Relaxed structures: UCu2As2

Films of UCu2As2 with (11-20) faces were cut to different thicknesses. Each has the bulk's composition, and bare surfaces. The in-plane lattice was held at the bulk's, and all atoms relaxed.

UCu2As2 (P-3m1), spin-polarized, relaxed in PBEsol:
{"group": "P-3m1", "cell": {"a": 4.002, "c": 6.471}, "sites": [["As", "2d", "1/3", "2/3", 0.7431], ["Cu", "2d", "1/3", "2/3", 0.362], ["U", "1a", 0, 0, 0]]}

The (11-20) surface of UCu2As2 (P-3m1), 4.0 Å film, spin-polarized, relaxed in PBEsol:
10
Lattice="6.4708 0 0 0 6.9309 0 0 0 15.0008" pbc="T T F"
As 1.596 1.172 6.327
As 4.875 5.759 6.327
U 0 3.465 6.717
Cu 3.989 0.961 6.908
Cu 2.482 5.97 6.908
Cu 2.482 2.504 8.093
Cu 3.989 4.427 8.093
U 0 0 8.284
As 4.875 2.294 8.673
As 1.596 4.637 8.673

The (11-20) surface of UCu2As2 (P-3m1), 6.0 Å film, spin-polarized, relaxed in PBEsol:
15
Lattice="6.4708 0 0 0 6.9309 0 0 0 17.0016" pbc="T T F"
As 1.56 1.161 6.382
As 4.91 5.77 6.382
U 0 3.465 6.6
Cu 3.942 0.964 6.9
Cu 2.529 5.967 6.9
U 0 0 8.501
Cu 2.248 2.176 8.501
As 4.793 2.411 8.501
As 1.678 4.52 8.501
Cu 4.223 4.755 8.501
Cu 3.942 0.964 10.101
Cu 2.529 5.967 10.101
U 0 3.465 10.402
As 1.56 1.161 10.619
As 4.91 5.77 10.619

The (11-20) surface of UCu2As2 (P-3m1), 8.0 Å film, spin-polarized, relaxed in PBEsol:
20
Lattice="6.4708 0 0 0 6.9309 0 0 0 19.0024" pbc="T T F"
As 1.604 1.186 6.356
As 4.867 5.745 6.356
U 0 3.465 6.637
Cu 3.964 0.966 6.883
Cu 2.507 5.965 6.883
U 0 0 8.394
Cu 2.309 2.256 8.436
Cu 4.162 4.675 8.436
As 4.821 2.36 8.556
As 1.65 4.57 8.556
As 1.65 1.105 10.446
As 4.821 5.826 10.446
Cu 4.162 1.21 10.567
U 0 3.465 10.608
Cu 2.309 5.721 10.567
Cu 2.507 2.499 12.119
Cu 3.964 4.431 12.119
U 0 0 12.366
As 4.867 2.28 12.647
As 1.604 4.651 12.647
